PtNi2Ge (I-4m2)

PtNi2Ge was modelled from PtNi2Ga (I-4m2) by replacing Ga by Ge.

How was it computed?
Structure relaxed by r2SCAN in the program VASP. Relaxed separately: PBEsol (VASP), the machine-learned potential MACE-MPA-0 and MS-PBEl (VASP).

Computing times, on virtual CPUs of a shared Intel Xeon server
Method | k-points | One run
r2SCAN (VASP) | 14×14×14 | 2.9 min on 6 CPUs
PBEsol (VASP) | 14×14×14 | 2 min on 1 CPU
MS-PBEl (VASP) | 14×14×14 | 2.6 min on 8 CPUs
MACE-MPA-0 | n/a | under 1 s on 1 CPU
One run is the wall time to compute the 4-atom cell from scratch, at fixed geometry with those k-points, plus any analysis of its bands, orbitals and charges, which differs between methods.

A machine-learned potential finds that this structure, once disturbed, distorts and gains at least 29 meV per atom. The properties listed below are for a state with no moment on Ni. The Fermi velocity is from interpolated bands, which at times puts it 10 to 20% too low. MS-PBEl is a meta-GGA “made simple”, meant for molecules on metals. The density of states is a broadened average over interpolated bands, and can be 20% or more from the value at the Fermi level itself.

Where are the atoms?
The crystal is tetragonal (I-4m2). Its primitive cell in POSCAR format:
PtNi2Ge
1.0
-1.8706 1.8706 3.5763
1.8706 -1.8706 3.5763
1.8706 1.8706 -3.5763
Ni Ge Pt
2 1 1
Direct
0 0 0
0.25 0.75 0.5
0.75 0.25 0.5
0.5 0.5 0

What is known of its stability?
At 0 K, MACE-MPA-0 finds it unstable, with imaginary vibration in a supercell of 32 atoms (down to 51i cm⁻¹).

What does the calculation predict?
Property | Method and value
Formation energy (eV/atom) | r2SCAN gives −0.236, PBEsol gives −0.297, MACE-MPA-0 gives −0.263, MS-PBEl gives −0.302
Volume per atom (Å³) | r2SCAN gives 12.51, PBEsol gives 12.37, MACE-MPA-0 gives 12.76, MS-PBEl gives 12.36
Bulk modulus (GPa) | MACE-MPA-0 gives 192
Density of states at E_F (states/eV per atom) | r2SCAN gives 0.69, PBEsol gives 0.71, MS-PBEl gives 0.75
Mean Fermi velocity (10⁵ m/s) | r2SCAN gives 3.8, PBEsol gives 3.6, MS-PBEl gives 3.5

It has no band gap in r2SCAN, and the states at the Fermi level are mainly Ni d.